Relaxed structures: GaSc2N3

One point defect at a time was put into GaSc2N3: Ga-on-Sc antisite (site 2 of 4); Sc vacancy (site 3 of 4); Ga vacancy (site 1 of 2). The perfect cell has 36 atoms. Its lattice was held, and the atoms relaxed.

A neutral Ga-on-Sc antisite (site 2 of 4) in GaSc2N3 (P3m1), 36-atom cell, relaxed in PBE:
{"group": "P31m", "cell": {"a": 5.985, "c": 15.728}, "sites": [["Ga", "1a", 0, 0, 0.6642], ["Ga", "3c", 0, 0.6626, 0.1676], ["Ga", "3c", 0, 0.6698, 0.4988], ["N", "1a", 0, 0, 0.1978], ["N", "1a", 0, 0, 0.5356], ["N", "1a", 0, 0, 0.8801], ["N", "2b", "1/3", "2/3", 0.203], ["N", "2b", "1/3", "2/3", 0.5296], ["N", "2b", "1/3", "2/3", 0.8712], ["N", "3c", 0, 0.6623, 0.0426], ["N", "3c", 0, 0.6707, 0.3736], ["N", "3c", 0, 0.6809, 0.7013], ["Sc", "1a", 0, 0, 0.0138], ["Sc", "1a", 0, 0, 0.3342], ["Sc", "2b", "1/3", "2/3", 0.0069], ["Sc", "2b", "1/3", "2/3", 0.3404], ["Sc", "2b", "1/3", "2/3", 0.6653], ["Sc", "3c", 0, 0.6728, 0.8366]]}

A neutral Sc vacancy (site 3 of 4) in GaSc2N3 (P3m1), 36-atom cell, spin-polarized, relaxed in PBE:
{"group": "P31m", "cell": {"a": 5.985, "c": 15.728}, "sites": [["Ga", "3c", 0, 0.6641, 0.1682], ["Ga", "3c", 0, 0.6752, 0.4961], ["N", "1a", 0, 0, 0.1881], ["N", "1a", 0, 0, 0.5334], ["N", "1a", 0, 0, 0.8736], ["N", "2b", "1/3", "2/3", 0.1983], ["N", "2b", "1/3", "2/3", 0.5295], ["N", "2b", "1/3", "2/3", 0.8772], ["N", "3c", 0, 0.6567, 0.3734], ["N", "3c", 0, 0.6647, 0.7054], ["N", "3c", 0, 0.669, 0.0425], ["Sc", "1a", 0, 0, 0.0079], ["Sc", "1a", 0, 0, 0.6694], ["Sc", "2b", "1/3", "2/3", 0.0112], ["Sc", "2b", "1/3", "2/3", 0.3359], ["Sc", "2b", "1/3", "2/3", 0.6655], ["Sc", "3c", 0, 0.6645, 0.8393]]}

A neutral Ga vacancy (site 1 of 2) in GaSc2N3 (P3m1), 36-atom cell, spin-polarized, relaxed in PBE:
{"group": "P31m", "cell": {"a": 5.985, "c": 15.728}, "sites": [["Ga", "1a", 0, 0, 0.1686], ["Ga", "2b", "1/3", "2/3", 0.1638], ["Ga", "2b", "1/3", "2/3", 0.4911], ["N", "1a", 0, 0, 0.0439], ["N", "1a", 0, 0, 0.3559], ["N", "1a", 0, 0, 0.7036], ["N", "2b", "1/3", "2/3", 0.0392], ["N", "2b", "1/3", "2/3", 0.368], ["N", "2b", "1/3", "2/3", 0.7112], ["N", "3c", 0, 0.33, 0.877], ["N", "3c", 0, 0.3375, 0.1954], ["N", "3c", 0, 0.4241, 0.5395], ["Sc", "1a", 0, 0, 0.8393], ["Sc", "2b", "1/3", "2/3", 0.8442], ["Sc", "3c", 0, 0.331, 0.0109], ["Sc", "3c", 0, 0.333, 0.3316], ["Sc", "3c", 0, 0.3375, 0.6713]]}
